YSc5AlN7 (R3m)

The starting structure is that of ScN (Fm-3m), with 1/7 of the Sc replaced by Al and 1/7 of the Sc replaced by Y in one ordered arrangement.

VASP relaxed the cell in r2SCAN, with PBE PAW potentials (N, Al, Sc_sv, Y_sv), a 520 eV cutoff, Gaussian smearing of 0.02 eV. That geometry also served for the hybrid HSE06 (VASP). A copy was also relaxed with PBEsol (VASP).

Computing times, on virtual CPUs of a shared Intel Xeon server
Method | k-points | One run
r2SCAN (VASP) | 9×9×9 | 4.4 min on 12 CPUs
PBEsol (VASP) | 9×9×9 | 3.9 min on 6 CPUs
SCAN (VASP) | 9×9×9 | 25 min on 8 CPUs
OFR2 (VASP) | 9×9×9 | 3.7 min on 8 CPUs
HSE06 (VASP) | 5×5×5 | 2.1 h on 16 CPUs
One run is the wall time to compute the 14-atom cell from scratch, at fixed geometry with those k-points, plus any analysis of its bands, orbitals and charges, which differs between methods.

Property | r2SCAN | HSE06 | PBEsol
Band gap (eV) | 0.42 | 1.00 | 0.00
Formation energy (eV/atom) | −2.005 | n/a | −1.893
Volume per atom (Å³) | 11.45 | n/a | 11.21
Harmonic-mean electron mass (m_e) | 0.274 | n/a | n/a
Harmonic-mean hole mass (m_e) | 0.40 | n/a | n/a

In r2SCAN the valence edge is mainly N p; the conduction edge is mainly Sc d and Y d.

At 0 K, the machine-learned potential SevenNet-l3i5 finds no imaginary vibration in a supercell of 56 atoms.

data_YSc5AlN7
_symmetry_space_group_name_H-M 'R3m'
_symmetry_Int_Tables_number 160
_cell_length_a 3.19
_cell_length_b 3.19
_cell_length_c 54.569
_cell_angle_alpha 90
_cell_angle_beta 90
_cell_angle_gamma 120
loop_
_atom_site_label
_atom_site_fract_x
_atom_site_fract_y
_atom_site_fract_z
N1 0 0 0.3552
N2 0 0 0.0696
N3 0 0 0.784
N4 0 0 0.4984
N5 0 0 0.2188
N6 0 0 0.9332
N7 0 0 0.6408
Al1 0 0 0.287
Sc1 0 0 0.998
Sc2 0 0 0.7124
Sc3 0 0 0.4268
Sc4 0 0 0.1411
Sc5 0 0 0.5761
Y1 0 0 0.8586